Relaxed structures: NbCr2

In NbCr2, a fraction x of the Cr atoms was replaced by Mo. Every composition used one cell of 6 atoms with 4 of these sites, and the atoms and the lattice relaxed.

Nb2Cr3Mo (R-3m), relaxed in LDA (VASP):
{"group": "R-3m", "cell": {"a": 4.901, "c": 12.173}, "sites": [["Cr", "9e", 0, 0.5, 0], ["Mo", "3b", 0, 0, 0.5], ["Nb", "6c", 0, 0, 0.1228]]}

NbCrMo (Imma), relaxed in LDA (VASP):
{"group": "Imma", "cell": {"a": 4.965, "b": 5.117, "c": 7.033}, "sites": [["Cr", "4d", 0.25, 0.25, 0.75], ["Mo", "4a", 0, 0, 0], ["Nb", "4e", 0, 0.25, 0.3783]]}

NbCrMo (Imma), relaxed in r2SCAN+rVV10 (our DFT code):
{"group": "Imma", "cell": {"a": 5.012, "b": 5.168, "c": 7.112}, "sites": [["Cr", "4d", 0.25, 0.25, 0.75], ["Mo", "4a", 0, 0, 0], ["Nb", "4e", 0, 0.25, 0.3783]]}

Nb2CrMo3 (R-3m), relaxed in LDA (VASP):
{"group": "R-3m", "cell": {"a": 5.172, "c": 12.196}, "sites": [["Cr", "3a", 0, 0, 0], ["Mo", "9d", 0, 0.5, 0.5], ["Nb", "6c", 0, 0, 0.3743]]}

Nb2CrMo3 (R-3m), relaxed in r2SCAN+rVV10 (our DFT code):
{"group": "R-3m", "cell": {"a": 5.217, "c": 12.341}, "sites": [["Cr", "3a", 0, 0, 0], ["Mo", "9d", 0, 0.5, 0.5], ["Nb", "6c", 0, 0, 0.3743]]}
